Relaxed structures: Cr2InCl6

Films of Cr2InCl6 were cut with (11-20) or (10-11) faces. Each has the bulk's composition, and bare surfaces. Indices refer to the conventional cell of the ordered crystal (P-31m). The in-plane lattice was held at the bulk's, and all atoms relaxed.

Cr2InCl6 (P-31m), spin-polarized, relaxed in PBEsol:
{"group": "P-31m", "cell": {"a": 6.201, "c": 6.871}, "sites": [["Cl", "6k", 0, 0.3657, 0.3042], ["Cr", "2d", "1/3", "2/3", 0.5], ["In", "1a", 0, 0, 0]]}

The (11-20) surface of Cr2InCl6 (P-31m), 12.4 Å film, spin-polarized, relaxed in r2SCAN:
36
Lattice="7.0168 0 0 0 10.8992 0 0 0 24.5693" pbc="T T F"
Cl 2.704 3.406 6.191
Cl 2.704 7.493 6.191
Cl 2.477 0 6.528
In 0.946 5.45 6.865
Cr 3.62 1.785 7.58
Cr 3.62 9.114 7.58
Cl 4.983 0 8.467
Cl 4.836 3.462 8.831
Cl 4.836 7.437 8.831
Cl 2.002 2.133 9.735
Cl 2.002 8.766 9.735
Cl 2.162 5.45 9.918
In 0.111 0 10.637
Cr 3.48 3.63 10.718
Cr 3.48 7.269 10.718
Cl 4.825 5.45 11.551
Cl 4.78 1.953 11.798
Cl 4.78 8.946 11.798
Cl 2.237 3.497 12.771
Cl 2.237 7.402 12.771
Cl 2.191 0 13.019
Cr 3.536 1.82 13.851
In 6.906 5.45 13.932
Cr 3.536 9.08 13.851
Cl 4.855 0 14.651
Cl 5.015 3.317 14.834
Cl 5.015 7.583 14.834
Cl 2.181 1.988 15.738
Cl 2.181 8.912 15.738
Cl 2.034 5.45 16.103
Cr 3.397 3.665 16.989
Cr 3.397 7.235 16.989
In 6.071 0 17.704
Cl 4.54 5.45 18.042
Cl 4.313 2.044 18.378
Cl 4.313 8.855 18.378

The (11-20) surface of Cr2InCl6 (P-31m), 12.4 Å film, spin-polarized, relaxed in PBEsol:
36
Lattice="6.8709 0 0 0 10.7404 0 0 0 24.5693" pbc="T T F"
Cl 2.631 3.308 6.316
Cl 2.631 7.432 6.316
Cl 2.447 0 6.615
In 0.907 5.37 7.074
Cr 3.517 1.747 7.72
Cr 3.517 8.994 7.72
Cl 4.933 0 8.472
Cl 4.795 3.37 8.853
Cl 4.795 7.37 8.853
Cl 1.992 2.009 9.697
Cl 1.992 8.731 9.697
Cl 2.136 5.37 9.883
Cr 3.431 3.551 10.72
Cr 3.431 7.19 10.72
In 0.098 0 10.767
Cl 4.749 5.37 11.536
Cl 4.728 1.925 11.862
Cl 4.728 8.815 11.862
Cl 2.143 3.445 12.707
Cl 2.143 7.295 12.707
Cl 2.122 0 13.033
Cr 3.44 1.82 13.849
In 6.773 5.37 13.802
Cr 3.44 8.921 13.849
Cl 4.735 0 14.686
Cl 4.879 3.361 14.872
Cl 4.879 7.38 14.872
Cl 2.076 2 15.716
Cl 2.076 8.74 15.716
Cl 1.938 5.37 16.098
Cr 3.354 3.624 16.849
Cr 3.354 7.117 16.849
In 5.964 0 17.496
Cl 4.424 5.37 17.955
Cl 4.24 2.062 18.254
Cl 4.24 8.678 18.254

The (10-11) surface of Cr2InCl6 (P-31m), 12.7 Å film, spin-polarized, relaxed in r2SCAN:
27
Lattice="9.4251 0.012 0 -2.1082 5.929 0 0 0 24.2556" pbc="T T F"
Cl 2.567 3.55 6.356
Cl -0.017 1.222 6.534
Cr 0.392 3.466 7.225
In 4.627 2.154 7.558
Cl 7.479 3.942 7.576
Cl 0.625 5.704 8.054
Cr 0.45 0.141 8.579
Cl 7.588 0.255 9.196
Cl 1.026 2.233 9.461
Cl 5.186 3.087 10.721
Cl -1.354 5.123 10.734
Cr 5.697 5.325 11.42
Cl 3.281 5.813 11.881
In 0.966 3.683 12.128
Cl 8.077 1.565 12.375
Cr 5.661 2.053 12.835
Cl 3.287 2.243 13.522
Cl 6.172 4.291 13.535
Cl 0.907 5.133 14.795
Cl 5.878 1.194 15.06
Cr 3.591 1.296 15.676
Cl 1.308 1.662 16.201
Cl 3.879 3.436 16.68
In 6.731 5.224 16.698
Cr 1.541 3.9 17.031
Cl 4.058 0.215 17.721
Cl -0.634 3.816 17.9

The (10-11) surface of Cr2InCl6 (P-31m), 12.7 Å film, spin-polarized, relaxed in PBEsol:
27
Lattice="9.2554 0.0004 0 -2.0775 5.8426 0 0 0 24.2556" pbc="T T F"
Cl 2.469 3.498 6.394
Cl -0.053 1.225 6.587
Cr 0.352 3.41 7.293
Cl 7.307 3.866 7.623
In 4.499 2.18 7.724
Cl 0.592 5.615 8.098
Cr 0.411 0.157 8.609
Cl 7.395 0.241 9.227
Cl 1.002 2.239 9.491
Cl 5.096 3.003 10.751
Cl -1.39 5.076 10.783
Cr 5.574 5.247 11.408
Cl 3.261 5.67 11.895
In 0.945 3.627 12.128
Cl 7.884 1.584 12.361
Cr 5.57 2.006 12.847
Cl 3.279 2.177 13.473
Cl 6.048 4.25 13.504
Cl 0.887 5.014 14.765
Cl 5.827 1.169 15.028
Cr 3.555 1.254 15.647
Cl 1.297 1.638 16.158
In 6.645 5.074 16.532
Cl 3.837 3.387 16.632
Cr 1.537 3.843 16.962
Cl 4.02 0.185 17.668
Cl -0.58 3.755 17.861
